Computed properties of Cs2Cd2Br3F3 (R-3m)

This crystal was modelled from CsCdCl3 (Pm-3m) by making a 1 + 1 superlattice of Cl and Br (111) planes, then replacing Cl by F.

VASP relaxed the cell in PBEsol, with PBE PAW potentials (F, Br, Cd, Cs_sv), a 520 eV cutoff, Gaussian smearing of 0.02 eV. That geometry also served for the hybrid PBE0@PBE (GPAW). A copy was also relaxed with the machine-learned potential SevenNet-0.

Computing times, on virtual CPUs of a shared Intel Xeon server
Method | k-points | One run
PBEsol (VASP) | 5×5×5 | not given
PBE0@PBE (GPAW) | 3×3×3 | 2.2 min on 4 CPUs
SevenNet-0 | n/a | under 1 s on 1 CPU
One run is the wall time to compute the 10-atom cell from scratch, at fixed geometry with those k-points, plus any analysis of its bands, orbitals and charges, which differs between methods.

A machine-learned potential finds that this structure, once disturbed, distorts and gains at least 40 meV per atom. The formation energy's elemental references include the Br2 molecule.

Band gap (eV): PBEsol gives 0.69, PBE0@PBE gives 2.74
Formation energy (eV/atom): PBEsol gives −1.816, SevenNet-0 gives −1.815
Volume per atom (Å³): PBEsol gives 25.06, SevenNet-0 gives 26.93
Bulk modulus (GPa): PBEsol gives 41, SevenNet-0 gives 35
Harmonic-mean electron mass (m_e): PBEsol gives 0.219
Harmonic-mean hole mass (m_e): PBEsol gives 0.48

In PBEsol the gap is direct; the valence edge is mainly Br p; the conduction edge is mainly Cd s.

At 0 K, PBEsol finds it unstable, with imaginary vibration at the zone centre (down to 44i cm⁻¹).

The crystal is trigonal (R-3m). Its primitive cell in extended XYZ format, in Å:
10
Lattice="3.5468 -6.1433 0 -3.5468 -6.1433 0 3.5468 2.0478 -5.7511" pbc="T T T"
Br -1.773 -3.072 0
Br 1.773 -3.072 0
Br 0 -6.143 0
F 1.773 -5.119 -2.876
F 1.773 1.024 -2.876
F 0 -2.048 -2.876
Cd 3.547 -6.143 -3.912
Cd 0 -4.096 -1.839
Cs 0 0 0
Cs 3.547 -2.048 -2.876